Relaxed structures: GaAlAs2

The Al and Ga atoms of GaAlAs2 were arranged in different patterns on the sites that they share. All patterns used one cell of 12 atoms with 6 of these sites, and the atoms and the lattice relaxed.

GaAlAs2 (P3m1), P3m1 order with 17% unlike pairs, relaxed in PBEsol (VASP):
{"group": "P3m1", "cell": {"a": 3.999, "c": 19.756}, "sites": [["Al", "1a", 0, 0, 0.1664], ["Al", "1a", 0, 0, 0.5003], ["Al", "1c", "2/3", "1/3", 0.3333], ["As", "1a", 0, 0, 0.0415], ["As", "1a", 0, 0, 0.3754], ["As", "1a", 0, 0, 0.7085], ["As", "1c", "2/3", "1/3", 0.2084], ["As", "1c", "2/3", "1/3", 0.5421], ["As", "1c", "2/3", "1/3", 0.8749], ["Ga", "1a", 0, 0, 0.8331], ["Ga", "1c", "2/3", "1/3", 0.6667], ["Ga", "1c", "2/3", "1/3", 0.9994]]}

GaAlAs2 (P3m1), P3m1 order with 50% unlike pairs, relaxed in PBEsol (VASP):
{"group": "P3m1", "cell": {"a": 3.999, "c": 6.587}, "sites": [["Al", "1a", 0, 0, 0.4999], ["As", "1a", 0, 0, 0.1249], ["As", "1c", "2/3", "1/3", 0.6247], ["Ga", "1c", "2/3", "1/3", 0.9982]]}

GaAlAs2 (P3m1), P3m1 order with 33% unlike pairs, relaxed in PBEsol (VASP):
{"group": "P3m1", "cell": {"a": 3.999, "c": 19.759}, "sites": [["Al", "1a", 0, 0, 0.4999], ["Al", "1a", 0, 0, 0.8334], ["Al", "1c", "2/3", "1/3", 0.333], ["As", "1a", 0, 0, 0.0415], ["As", "1a", 0, 0, 0.375], ["As", "1a", 0, 0, 0.7084], ["As", "1c", "2/3", "1/3", 0.2081], ["As", "1c", "2/3", "1/3", 0.5417], ["As", "1c", "2/3", "1/3", 0.8751], ["Ga", "1a", 0, 0, 0.1659], ["Ga", "1c", "2/3", "1/3", 0.6661], ["Ga", "1c", "2/3", "1/3", 0.9997]]}
